Relaxed structures: Y4InSnC2

One point defect at a time was put into Y4InSnC2: Y-on-In antisite; In interstitial; Sn interstitial. The perfect cell has 32 atoms. Its lattice was held, and the atoms relaxed.

Y4InSnC2 (P-6m2), relaxed in r2SCAN:
{"group": "P-6m2", "cell": {"a": 3.625, "c": 16.012}, "sites": [["C", "2i", "2/3", "1/3", 0.2535], ["In", "1a", 0, 0, 0], ["Sn", "1d", "1/3", "2/3", 0.5], ["Y", "2g", 0, 0, 0.3365], ["Y", "2h", "1/3", "2/3", 0.1681]]}

Y4InSnC2 (P-6m2), relaxed in PBEsol:
{"group": "P-6m2", "cell": {"a": 3.573, "c": 15.942}, "sites": [["C", "2i", "2/3", "1/3", 0.2531], ["In", "1a", 0, 0, 0], ["Sn", "1d", "1/3", "2/3", 0.5], ["Y", "2g", 0, 0, 0.3366], ["Y", "2h", "1/3", "2/3", 0.1682]]}

A neutral Y-on-In antisite in Y4InSnC2 (P-6m2), 32-atom cell, relaxed in r2SCAN:
{"group": "P-6m2", "cell": {"a": 7.249, "c": 16.012}, "sites": [["C", "2h", "1/3", "2/3", 0.2584], ["C", "6n", 0.3362, 0.1681, 0.2558], ["In", "3j", 0.0191, 0.5095, 0], ["Sn", "1f", "2/3", "1/3", 0.5], ["Sn", "3k", 0.1554, 0.3108, 0.5], ["Y", "1a", 0, 0, 0], ["Y", "2g", 0, 0, 0.3377], ["Y", "2i", "2/3", "1/3", 0.1701], ["Y", "6n", 0.1692, 0.3383, 0.1748], ["Y", "6n", 0.5012, 0.0023, 0.3422]]}

A neutral Y-on-In antisite in Y4InSnC2 (P-6m2), 32-atom cell, relaxed in PBEsol:
{"group": "P-6m2", "cell": {"a": 7.145, "c": 15.942}, "sites": [["C", "2h", "1/3", "2/3", 0.2574], ["C", "6n", 0.3356, 0.1678, 0.2552], ["In", "3j", 0.0143, 0.5072, 0], ["Sn", "1f", "2/3", "1/3", 0.5], ["Sn", "3k", 0.1587, 0.3173, 0.5], ["Y", "1a", 0, 0, 0], ["Y", "2g", 0, 0, 0.3379], ["Y", "2i", "2/3", "1/3", 0.1703], ["Y", "6n", 0.1689, 0.3379, 0.1744], ["Y", "6n", 0.5011, 0.0021, 0.3412]]}

A neutral In interstitial in Y4InSnC2 (P-6m2), 32-atom cell, relaxed in r2SCAN (doubtful: the result may have an error that comes from the set-up or the analysis):
33
Lattice="7.2492 0 0 -3.6246 6.278 0 0 0 16.0119" pbc="T T T"
In 7.166 0.102 0.026
In 2.711 0.703 0.026
In 5.266 2.238 0.026
In 2.669 3.661 0.026
In -0.069 4.297 0.026
Y -0.016 2.187 2.75
Y -1.905 5.294 2.751
Y 1.725 5.367 2.758
Y 3.553 2.186 2.854
C 1.752 1.131 4.127
C 5.378 1.152 4.1
C -0.063 4.286 4.106
C 3.536 4.285 4.101
Y 7.18 0.097 5.425
Y -1.868 3.235 5.44
Y 3.549 0.088 5.491
Y 1.741 3.245 5.494
Sn -0.201 2.091 8.032
Sn 3.69 2.252 8.032
Sn -2.04 5.251 8.032
Sn 1.873 5.424 8.032
Y 3.549 0.088 10.572
Y 7.18 0.097 10.639
Y -1.868 3.235 10.623
Y 1.741 3.245 10.569
C 1.752 1.131 11.937
C 5.378 1.152 11.964
C -0.063 4.286 11.957
C 3.536 4.285 11.962
Y 3.553 2.186 13.209
Y -0.016 2.187 13.314
Y -1.905 5.294 13.313
Y 1.725 5.367 13.306

A neutral In interstitial in Y4InSnC2 (P-6m2), 32-atom cell, relaxed in PBEsol (doubtful: the result may have an error that comes from the set-up or the analysis):
33
Lattice="7.1455 0 0 -3.5727 6.1882 0 0 0 15.9423" pbc="T T T"
In 7.071 0.106 0.026
In 2.66 0.703 0.026
In 5.188 2.178 0.026
In 2.664 3.623 0.026
In -0.063 4.228 0.026
Y -0.014 2.157 2.734
Y -1.881 5.212 2.732
Y 1.696 5.294 2.738
Y 3.501 2.156 2.837
C 1.724 1.112 4.091
C 5.301 1.137 4.073
C -0.064 4.223 4.069
C 3.482 4.225 4.075
Y 3.496 0.086 5.444
Y 7.075 0.096 5.396
Y 5.303 3.187 5.412
Y 1.717 3.201 5.454
Sn -0.146 2.083 7.997
Sn 3.617 2.183 7.997
Sn -1.987 5.187 7.997
Sn 1.798 5.36 7.997
Y 3.496 0.086 10.55
Y 1.717 3.201 10.54
Y 7.075 0.096 10.598
Y 5.303 3.187 10.582
C 1.724 1.112 11.903
C 5.301 1.137 11.921
C -0.064 4.223 11.925
C 3.482 4.225 11.918
Y 3.501 2.156 13.157
Y -0.014 2.157 13.26
Y -1.881 5.212 13.262
Y 1.696 5.294 13.256

A neutral Sn interstitial in Y4InSnC2 (P-6m2), 32-atom cell, relaxed in r2SCAN:
33
Lattice="7.2492 0 0 -3.6246 6.278 0 0 0 16.0119" pbc="T T T"
In 4.659 0.575 0.049
Sn 1.964 2.15 0.049
In 4.665 3.447 0.049
In 0.062 4.251 0.049
In -3.47 6.156 0.049
Y 0.015 1.987 2.745
Y 1.905 5.104 2.777
Y -1.734 5.152 2.801
Y 3.684 1.978 2.864
C 1.866 0.944 4.117
C 5.491 0.922 4.142
C 0.066 4.078 4.127
C 3.713 4.073 4.118
Y -3.561 6.172 5.442
Y -1.737 3.029 5.504
Y 1.869 3.033 5.453
Y 0.065 6.165 5.521
Sn 0.237 1.88 8.055
Sn 3.591 2.112 8.055
Sn -1.926 5.141 8.055
Sn 2.014 5.055 8.055
Y -1.737 3.029 10.607
Y 0.065 6.165 10.589
Y 1.869 3.033 10.658
Y -3.561 6.172 10.669
C 1.866 0.944 11.994
C 5.491 0.922 11.968
C 0.066 4.078 11.984
C 3.713 4.073 11.993
Y 3.684 1.978 13.246
Y 1.905 5.104 13.334
Y -1.734 5.152 13.31
Y 0.015 1.987 13.365

A neutral Sn interstitial in Y4InSnC2 (P-6m2), 32-atom cell, relaxed in PBEsol:
33
Lattice="7.1455 0 0 -3.5727 6.1882 0 0 0 15.9423" pbc="T T T"
In 4.606 0.578 0.049
Sn 1.944 2.087 0.049
In 4.571 3.409 0.049
In 0.06 4.18 0.049
In -3.425 6.063 0.049
Y 0.015 1.96 2.736
Y 3.631 1.95 2.848
Y 1.88 5.023 2.76
Y -1.705 5.082 2.783
C 1.835 0.933 4.093
C 5.413 0.907 4.11
C 0.066 4.021 4.093
C 3.663 4.017 4.096
Y 1.845 2.991 5.428
Y -3.51 6.083 5.418
Y -1.711 2.989 5.467
Y 0.064 6.077 5.478
Sn 0.202 1.873 8.02
Sn 3.559 2.047 8.02
Sn 1.945 5.003 8.02
Sn -1.856 5.074 8.02
Y -1.711 2.989 10.574
Y 1.845 2.991 10.613
Y -3.51 6.083 10.622
Y 0.064 6.077 10.563
C 1.835 0.933 11.947
C 5.413 0.907 11.931
C 0.066 4.021 11.948
C 3.663 4.017 11.944
Y 3.631 1.95 13.192
Y 0.015 1.96 13.305
Y 1.88 5.023 13.28
Y -1.705 5.082 13.257
